Relaxed structures: MgAgN

Films of MgAgN with (010) faces were cut to different thicknesses. Each has the bulk's composition, and bare surfaces. Indices refer to the conventional cell of the ordered crystal (Pnma). The in-plane lattice was held at the bulk's, and all atoms relaxed.

The (010) surface of MgAgN (Pnma), 3.6 Å film, relaxed in PBEsol (VASP):
12
Lattice="5.714 0 0 0 7.5993 0 0 0 14.7836" pbc="T T F"
Ag 3.077 0.131 6.046
Ag 5.494 3.931 6.046
Mg 0.614 1.194 7.112
N 1.567 2.999 7.054
Mg 2.243 4.994 7.112
N 1.29 6.799 7.054
N 4.424 0.801 7.73
Mg 3.471 2.606 7.672
N 4.147 4.6 7.73
Mg 5.1 6.405 7.672
Ag 0.22 3.669 8.737
Ag 2.637 7.468 8.737

The (010) surface of MgAgN (Pnma), 5.4 Å film, relaxed in PBEsol (VASP):
18
Lattice="5.714 0 0 0 7.5993 0 0 0 16.5672" pbc="T T F"
Mg 0.767 0.86 6.541
Ag 3.564 0.954 6.471
Mg 2.09 4.66 6.541
Ag 5.007 4.754 6.471
N 2.002 2.56 6.564
N 0.855 6.359 6.564
N 4.994 1.112 8.284
Mg 3.323 2.804 8.284
Ag 0.494 3.045 8.284
N 3.577 4.911 8.284
Mg 5.248 6.604 8.284
Ag 2.363 6.844 8.284
Mg 0.767 0.86 10.026
N 2.002 2.56 10.003
Mg 2.09 4.66 10.026
N 0.855 6.359 10.003
Ag 3.564 0.954 10.096
Ag 5.007 4.754 10.096

The (010) surface of MgAgN (Pnma), 7.1 Å film, relaxed in PBEsol (VASP):
24
Lattice="5.714 0 0 0 7.5993 0 0 0 18.3509" pbc="T T F"
Mg 0.708 0.887 6.535
Ag 3.503 0.913 6.46
Mg 2.149 4.687 6.535
Ag 5.068 4.712 6.46
N 2.01 2.573 6.592
N 0.847 6.372 6.592
N 4.947 1.161 8.188
N 3.624 4.961 8.188
Mg 3.419 2.806 8.281
Ag 0.634 3.063 8.279
Mg 5.152 6.606 8.281
Ag 2.223 6.862 8.279
Ag 3.491 0.737 10.071
Mg 0.562 0.993 10.069
Ag 5.08 4.537 10.071
Mg 2.295 4.793 10.069
N 2.09 2.638 10.163
N 0.767 6.438 10.163
N 4.867 1.227 11.759
Mg 3.565 2.912 11.816
N 3.704 5.027 11.759
Mg 5.006 6.712 11.816
Ag 0.646 2.887 11.891
Ag 2.211 6.687 11.891
